InAuS (Cmme)

This crystal was modelled from InCuO (Cmme; itself made from Cu2O by substitution) by replacing O by S, then replacing Cu by Au.

Structure relaxed by LDA in the program GPAW. Relaxed separately: the machine-learned potential PET-MAD-S 1.6.

Computing times, on virtual CPUs of a shared server
Method | k-points | One run
LDA (GPAW) | 8×8×7 | 3.7 min on 2 CPUs
PET-MAD-S 1.6 | n/a | under 1 s on 1 CPU
One run is the wall time to compute the 6-atom cell from scratch, at fixed geometry with those k-points, plus any analysis of its bands, orbitals and charges, which differs between methods.

A machine-learned potential finds that this structure, once disturbed, distorts and gains at least 137 meV per atom. The density of states is a broadened average over interpolated bands, and can be 20% or more from the value at the Fermi level itself. In a related crystal, the density of states within 0.4 eV of E_F still moved on a denser k-mesh. The formation energy's elemental references include the S8 molecule.

The crystal is orthorhombic (Cmme). Its primitive cell in extended XYZ format, in Å:
6
Lattice="5.1909 -2.987 0 5.1909 2.987 0 0 0 5.0843" pbc="T T T"
S 5.191 1.493 0.81
S 5.191 -1.493 4.274
Au 5.191 0 2.542
Au 0 0 2.542
In 2.595 -1.493 0
In 2.595 1.493 0

At 0 K, PET-MAD-S 1.6 finds it unstable, with imaginary vibration at the zone centre (down to 29i cm⁻¹).

Property | LDA | PET-MAD-S 1.6
Formation energy (eV/atom) | −0.001 | −0.092
Volume per atom (Å³) | 26.28 | 28.72
Density of states within 0.4 eV of E_F (states/eV per atom) | 0.29 | n/a

It has no band gap in LDA. Local-orbital PBE in the program CP2K disagrees on the volume per atom, giving 31.42 Å³.